Relaxed structures: CoFe

In CoFe, every Fe atom was replaced by Mn or Ru. Each began in the structure of CoFe, and the atoms and the lattice relaxed within its symmetry.

CoRu (Pm-3m), held on the lattice of CoFe, spin-polarized, relaxed in PBEsol (VASP):
{"group": "Pm-3m", "cell": {"a": 2.798}, "sites": [["Co", "1b", 0.5, 0.5, 0.5], ["Ru", "1a", 0, 0, 0]]}
